Relaxed structures: PtPdSi2

Films of PtPdSi2 with (010) faces were cut to different thicknesses. Each has the bulk's composition, and bare surfaces. Indices refer to the conventional cell of the ordered crystal (P21/m). The in-plane lattice was held at the bulk's, and all atoms relaxed.

The (010) surface of PtPdSi2 (P21/m), 3.6 Å film, relaxed in PBE (VASP):
8
Lattice="6.0635 0.0003 0 -0.0158 5.6193 0 0 0 14.7874" pbc="T T F"
Si 3.029 1.367 6.104
Si -0.013 4.252 6.104
Pt 1.516 0 7.396
Pt 4.547 0 7.391
Pd 1.508 2.81 7.39
Pd 4.54 2.81 7.397
Si -0.003 1.367 8.683
Si 3.019 4.252 8.683

The (010) surface of PtPdSi2 (P21/m), 7.1 Å film, relaxed in PBE (VASP):
16
Lattice="6.0635 0.0003 0 -0.0158 5.6193 0 0 0 18.3622" pbc="T T F"
Si 2.642 0.972 6.526
Si 0.332 3.786 6.604
Pt 4.836 0.031 6.678
Pd 4.144 2.848 6.709
Si 5.595 1.727 8.227
Pt 1.202 5.598 8.217
Si 3.487 4.607 8.316
Pd 1.816 2.801 8.371
Si 2.561 1.013 10.047
Pd 4.231 2.818 9.991
Pt 4.846 0.022 10.145
Si 0.453 3.893 10.135
Pd 1.904 2.772 11.653
Pt 1.212 5.589 11.685
Si 5.716 1.834 11.758
Si 3.405 4.647 11.836
